Relaxed structures: Mg2PtPd

In Mg2PtPd, one Pt atom in 8 was replaced by Ni or Au. All runs used one cell of 32 atoms, in which the atoms and the lattice relaxed.

Mg2PtPd (Cmmm), relaxed in HSE06:
{"group": "Cmmm", "cell": {"a": 6.045, "b": 6.878, "c": 3.002}, "sites": [["Mg", "4e", 0.25, 0.25, 0], ["Pd", "2c", 0, 0.5, 0.5], ["Pt", "2d", 0, 0, 0.5]]}

Ni substituting for Pt in Mg2PtPd (Cmmm), 1 in 8, relaxed in r2SCAN:
{"group": "Fmmm", "cell": {"a": 12.01, "b": 12.076, "c": 13.624}, "sites": [["Mg", "32p", 0.1241, 0.1243, 0.3755], ["Mg", "32p", 0.1253, 0.1251, 0.1246], ["Ni", "4b", 0, 0, 0.5], ["Pd", "8d", 0.25, 0, 0.25], ["Pd", "8e", 0.25, 0.25, 0], ["Pd", "8h", 0, 0.2478, 0.5], ["Pd", "8i", 0, 0, 0.2501], ["Pt", "4a", 0, 0, 0], ["Pt", "8c", 0, 0.25, 0.25], ["Pt", "8f", 0.25, 0.25, 0.25], ["Pt", "8g", 0.2464, 0, 0.5]]}

Ni substituting for Pt in Mg2PtPd (Cmmm), 1 in 8, relaxed in PBEsol:
{"group": "Fmmm", "cell": {"a": 11.918, "b": 11.968, "c": 13.729}, "sites": [["Mg", "32p", 0.1241, 0.1242, 0.3756], ["Mg", "32p", 0.1253, 0.1251, 0.1246], ["Ni", "4b", 0, 0, 0.5], ["Pd", "8d", 0.25, 0, 0.25], ["Pd", "8e", 0.25, 0.25, 0], ["Pd", "8h", 0, 0.2481, 0.5], ["Pd", "8i", 0, 0, 0.2498], ["Pt", "4a", 0, 0, 0], ["Pt", "8c", 0, 0.25, 0.25], ["Pt", "8f", 0.25, 0.25, 0.25], ["Pt", "8g", 0.2468, 0, 0.5]]}

Ni substituting for Pt in Mg2PtPd (Cmmm), 1 in 8, relaxed in HSE06:
{"group": "Fmmm", "cell": {"a": 12.009, "b": 12.084, "c": 13.683}, "sites": [["Mg", "32p", 0.1242, 0.1243, 0.3756], ["Mg", "32p", 0.1253, 0.1251, 0.1246], ["Ni", "4b", 0, 0, 0.5], ["Pd", "8d", 0.25, 0, 0.25], ["Pd", "8e", 0.25, 0.25, 0], ["Pd", "8h", 0, 0.2482, 0.5], ["Pd", "8i", 0, 0, 0.2498], ["Pt", "4a", 0, 0, 0], ["Pt", "8c", 0, 0.25, 0.25], ["Pt", "8f", 0.25, 0.25, 0.25], ["Pt", "8g", 0.2468, 0, 0.5]]}

Au substituting for Pt in Mg2PtPd (Cmmm), 1 in 8, relaxed in r2SCAN:
{"group": "Fmmm", "cell": {"a": 12.014, "b": 12.107, "c": 13.772}, "sites": [["Au", "4b", 0, 0, 0.5], ["Mg", "32p", 0.1248, 0.125, 0.1249], ["Mg", "32p", 0.1268, 0.1266, 0.3729], ["Pd", "8d", 0.25, 0, 0.25], ["Pd", "8e", 0.25, 0.25, 0], ["Pd", "8h", 0, 0.2492, 0.5], ["Pd", "8i", 0, 0, 0.25], ["Pt", "4a", 0, 0, 0], ["Pt", "8c", 0, 0.25, 0.25], ["Pt", "8f", 0.25, 0.25, 0.25], ["Pt", "8g", 0.2497, 0, 0.5]]}

Au substituting for Pt in Mg2PtPd (Cmmm), 1 in 8, relaxed in PBEsol:
{"group": "Fmmm", "cell": {"a": 11.917, "b": 11.982, "c": 13.896}, "sites": [["Au", "4b", 0, 0, 0.5], ["Mg", "32p", 0.1248, 0.1249, 0.1249], ["Mg", "32p", 0.1267, 0.1265, 0.373], ["Pd", "8d", 0.25, 0, 0.25], ["Pd", "8e", 0.25, 0.25, 0], ["Pd", "8h", 0, 0.2493, 0.5], ["Pd", "8i", 0, 0, 0.25], ["Pt", "4a", 0, 0, 0], ["Pt", "8c", 0, 0.25, 0.25], ["Pt", "8f", 0.25, 0.25, 0.25], ["Pt", "8g", 0.2497, 0, 0.5]]}

Au substituting for Pt in Mg2PtPd (Cmmm), 1 in 8, relaxed in HSE06:
{"group": "Fmmm", "cell": {"a": 11.991, "b": 12.101, "c": 13.875}, "sites": [["Au", "4b", 0, 0, 0.5], ["Mg", "32p", 0.1247, 0.1249, 0.1248], ["Mg", "32p", 0.1269, 0.1267, 0.3725], ["Pd", "8d", 0.25, 0, 0.25], ["Pd", "8e", 0.25, 0.25, 0], ["Pd", "8h", 0, 0.2489, 0.5], ["Pd", "8i", 0, 0, 0.25], ["Pt", "4a", 0, 0, 0], ["Pt", "8c", 0, 0.25, 0.25], ["Pt", "8f", 0.25, 0.25, 0.25], ["Pt", "8g", 0.2493, 0, 0.5]]}
